Relaxed structures: B6Sb5N

In B6Sb5N, one B atom in 18 (site 3 of 3) was replaced by Si or Cd. All runs used one cell of 36 atoms, in which the atoms and the lattice relaxed.

Si substituting for B (site 3 of 3) in B6Sb5N (P31m), 1 in 18, spin-polarized, relaxed in PBE (VASP):
{"group": "R3m", "cell": {"a": 10.673, "c": 17.703}, "sites": [["B", "3a", 0, 0, 0.4132], ["B", "3a", 0, 0, 0.7433], ["B", "9b", 0.083, 0.1659, 0.6176], ["B", "9b", 0.0837, 0.1675, 0.2895], ["B", "9b", 0.0845, 0.1691, 0.9434], ["B", "18c", 0.0014, 0.3337, 0.1166], ["N", "3a", 0, 0, 0.3187], ["N", "3a", 0, 0, 0.6488], ["N", "3a", 0, 0, 0.9653], ["Sb", "9b", 0.1038, 0.2076, 0.4849], ["Sb", "9b", 0.1045, 0.2091, 0.8146], ["Sb", "9b", 0.1082, 0.2163, 0.1598], ["Sb", "18c", 0.0008, 0.3317, 0.9884], ["Si", "3a", 0, 0, 0.0716]]}

Cd substituting for B (site 3 of 3) in B6Sb5N (P31m), 1 in 18, spin-polarized, relaxed in PBE (VASP):
{"group": "R3m", "cell": {"a": 10.678, "c": 17.973}, "sites": [["B", "3a", 0, 0, 0.0747], ["B", "3a", 0, 0, 0.7476], ["B", "9b", 0.0828, 0.1656, 0.2726], ["B", "9b", 0.0833, 0.1665, 0.9507], ["B", "9b", 0.0846, 0.1692, 0.6257], ["B", "18c", 0.0012, 0.3365, 0.1158], ["Cd", "3a", 0, 0, 0.4068], ["N", "3a", 0, 0, 0.2887], ["N", "3a", 0, 0, 0.6543], ["N", "3a", 0, 0, 0.981], ["Sb", "9b", 0.1043, 0.2087, 0.8183], ["Sb", "9b", 0.1049, 0.2097, 0.1457], ["Sb", "9b", 0.1098, 0.5549, 0.1665], ["Sb", "18c", 0.0012, 0.3309, 0.3222]]}
